Relaxed structures: BaS

Films of BaS with (11-20) faces were cut to different thicknesses. Each has the bulk's composition, and bare surfaces. The in-plane lattice was held at the bulk's, and all atoms relaxed.

BaS (P63/mmc), relaxed in r2SCAN (VASP):
{"group": "P6_3/mmc", "cell": {"a": 4.439, "c": 7.787}, "sites": [["Ba", "2a", 0, 0, 0], ["S", "2c", "1/3", "2/3", 0.25]]}

The (11-20) surface of BaS (P63/mmc), 4.4 Å film, relaxed in r2SCAN (VASP):
8
Lattice="7.7864 0 0 0 7.6891 0 0 0 15.1875" pbc="T T F"
S 5.84 1.539 6.586
S 1.947 6.15 6.586
Ba 0 3.845 6.941
Ba 3.893 3.845 6.941
Ba 0 0 8.246
Ba 3.893 0 8.246
S 1.947 2.306 8.602
S 5.84 5.383 8.602

The (11-20) surface of BaS (P63/mmc), 4.4 Å film, relaxed in PBEsol (VASP):
8
Lattice="7.6833 0 0 0 7.5777 0 0 0 15.1875" pbc="T T F"
S 5.762 1.496 6.613
S 1.921 6.081 6.613
Ba 0 3.789 6.917
Ba 3.842 3.789 6.917
Ba 0 0 8.27
Ba 3.842 0 8.27
S 1.921 2.292 8.575
S 5.762 5.285 8.575

The (11-20) surface of BaS (P63/mmc), 6.6 Å film, relaxed in r2SCAN (VASP):
12
Lattice="7.7864 0 0 0 7.6891 0 0 0 17.375" pbc="T T F"
S 5.84 1.552 6.629
Ba 0 3.845 6.634
Ba 3.893 3.845 6.634
S 1.947 6.137 6.629
Ba 0 0 8.687
Ba 3.893 0 8.687
S 1.947 2.547 8.687
S 5.84 5.142 8.687
S 5.84 1.552 10.746
Ba 0 3.845 10.741
Ba 3.893 3.845 10.741
S 1.947 6.137 10.746

The (11-20) surface of BaS (P63/mmc), 6.6 Å film, relaxed in PBEsol (VASP):
12
Lattice="7.6833 0 0 0 7.5777 0 0 0 17.375" pbc="T T F"
S 5.762 1.523 6.666
Ba 0 3.789 6.658
Ba 3.842 3.789 6.658
S 1.921 6.055 6.666
Ba 0 0 8.687
Ba 3.842 0 8.687
S 1.921 2.52 8.687
S 5.762 5.058 8.687
S 5.762 1.523 10.709
Ba 0 3.789 10.717
Ba 3.842 3.789 10.717
S 1.921 6.055 10.709

The (11-20) surface of BaS (P63/mmc), 8.7 Å film, relaxed in r2SCAN (VASP):
16
Lattice="7.7864 0 0 0 7.6891 0 0 0 19.5625" pbc="T T F"
S 5.84 1.521 6.617
S 1.947 6.168 6.617
Ba 0 3.845 6.715
Ba 3.893 3.845 6.715
Ba 0 0 8.486
Ba 3.893 0 8.486
S 1.947 2.539 8.649
S 5.84 5.15 8.649
S 5.84 1.305 10.913
S 1.947 6.384 10.913
Ba 0 3.845 11.077
Ba 3.893 3.845 11.077
Ba 0 0 12.848
Ba 3.893 0 12.848
S 1.947 2.323 12.945
S 5.84 5.366 12.945

The (11-20) surface of BaS (P63/mmc), 8.7 Å film, relaxed in PBEsol (VASP):
16
Lattice="7.6833 0 0 0 7.5777 0 0 0 19.5625" pbc="T T F"
S 5.762 1.493 6.677
Ba 0 3.789 6.745
Ba 3.842 3.789 6.745
S 1.921 6.085 6.677
Ba 0 0 8.518
Ba 3.842 0 8.518
S 1.921 2.51 8.657
S 5.762 5.067 8.657
S 5.762 1.278 10.905
S 1.921 6.299 10.905
Ba 0 3.789 11.045
Ba 3.842 3.789 11.045
Ba 0 0 12.818
Ba 3.842 0 12.818
S 1.921 2.296 12.886
S 5.762 5.282 12.886

The (11-20) surface of BaS (P63/mmc), 10.9 Å film, relaxed in r2SCAN (VASP):
20
Lattice="7.7864 0 0 0 7.6891 0 0 0 21.75" pbc="T T F"
S 5.84 1.537 6.617
Ba 0 3.845 6.642
Ba 3.893 3.845 6.642
S 1.947 6.152 6.617
Ba 0 0 8.564
Ba 3.893 0 8.564
S 1.947 2.557 8.631
S 5.84 5.132 8.631
S 5.84 1.293 10.875
Ba 0 3.845 10.875
Ba 3.893 3.845 10.875
S 1.947 6.397 10.875
S 1.947 2.557 13.119
S 5.84 5.132 13.119
Ba 0 0 13.186
Ba 3.893 0 13.186
S 5.84 1.537 15.133
Ba 0 3.845 15.108
Ba 3.893 3.845 15.108
S 1.947 6.152 15.133

The (11-20) surface of BaS (P63/mmc), 10.9 Å film, relaxed in PBEsol (VASP):
20
Lattice="7.6833 0 0 0 7.5777 0 0 0 21.75" pbc="T T F"
S 5.762 1.51 6.685
Ba 0 3.789 6.691
Ba 3.842 3.789 6.691
S 1.921 6.068 6.685
Ba 0 0 8.6
Ba 3.842 0 8.6
S 1.921 2.526 8.658
S 5.762 5.052 8.658
S 5.762 1.27 10.875
Ba 0 3.789 10.875
Ba 3.842 3.789 10.875
S 1.921 6.308 10.875
S 1.921 2.526 13.092
S 5.762 5.052 13.092
Ba 0 0 13.15
Ba 3.842 0 13.15
S 5.762 1.51 15.065
Ba 0 3.789 15.058
Ba 3.842 3.789 15.058
S 1.921 6.068 15.065
